Relaxed structures: Pd3AsSe

Films of Pd3AsSe with (001) faces were cut to different thicknesses. Each has the bulk's composition, and bare surfaces. Indices refer to the conventional cell of the ordered crystal (C2/m). The in-plane lattice was held at the bulk's, and all atoms relaxed.

The (001) surface of Pd3AsSe (C2/m), 6.4 Å film, relaxed in PBEsol:
10
Lattice="3.5148 0 0 -1.7574 7.7377 0 0 0 17.3716" pbc="T T F"
Se 0 5.584 6.361
Pd 1.757 7.246 7.072
As 0 2.117 7.216
Pd 1.757 3.957 7.676
Pd 1.757 0.998 8.547
Pd 0 5.914 8.825
Pd 0 2.955 9.695
As 1.757 4.794 10.156
Pd 1.757 7.403 10.299
Se 1.757 1.328 11.011

The (001) surface of Pd3AsSe (C2/m), 6.4 Å film, relaxed in r2SCAN:
10
Lattice="3.5954 0 0 -1.7977 7.6852 0 0 0 17.3716" pbc="T T F"
Se 0 5.594 6.309
Pd 1.798 7.215 7.045
As 0 2.089 7.248
Pd 1.798 3.909 7.652
Pd 1.798 0.989 8.571
Pd 0 5.876 8.8
Pd 0 2.956 9.719
As 1.798 4.776 10.123
Pd 1.798 7.335 10.327
Se 1.798 1.271 11.063

The (001) surface of Pd3AsSe (C2/m), 12.8 Å film, relaxed in PBEsol:
20
Lattice="3.5148 0 0 -1.7574 7.7377 0 0 0 23.7698" pbc="T T F"
Pd 1.757 4.312 6.698
As 0 2.645 6.765
Se 0 6.406 6.978
Pd 0 0.376 7.554
Pd 1.757 2.223 8.643
Pd 0 4.632 8.783
Pd 1.757 6.543 9.71
Se 1.757 0.414 10.363
As 1.757 4.298 10.563
Pd 0 2.565 10.837
Pd 1.757 3.521 12.933
As 0 1.788 13.207
Se 0 5.672 13.406
Pd 1.757 7.28 14.06
Pd 1.757 1.454 14.986
Pd 0 3.864 15.126
Pd 1.757 5.71 16.216
Se 0 7.418 16.792
As 1.757 3.441 17.005
Pd 0 1.774 17.072

The (001) surface of Pd3AsSe (C2/m), 19.2 Å film, relaxed in PBEsol:
30
Lattice="3.5148 0 0 -1.7574 7.7377 0 0 0 30.1679" pbc="T T F"
Pd 1.757 4.318 6.698
As 0 2.653 6.766
Se 0 6.416 6.97
Pd 0 0.386 7.556
Pd 1.757 2.23 8.651
Pd 0 4.642 8.781
Pd 1.757 6.552 9.711
Se 1.757 0.425 10.364
As 1.757 4.299 10.549
Pd 0 2.56 10.846
Pd 1.757 3.524 12.908
As 0 1.814 13.244
Se 0 5.671 13.407
Pd 1.757 7.306 14.037
Pd 1.757 1.46 15.058
Pd 0 3.8 15.11
Pd 1.757 5.692 16.131
Se 0 7.327 16.761
As 1.757 3.446 16.924
Pd 0 1.737 17.26
Pd 1.757 2.7 19.322
As 0 0.961 19.618
Se 0 4.836 19.804
Pd 1.757 6.446 20.457
Pd 1.757 0.618 21.387
Pd 0 3.03 21.517
Pd 1.757 4.875 22.611
Se 0 6.582 23.198
As 1.757 2.607 23.402
Pd 0 0.942 23.47
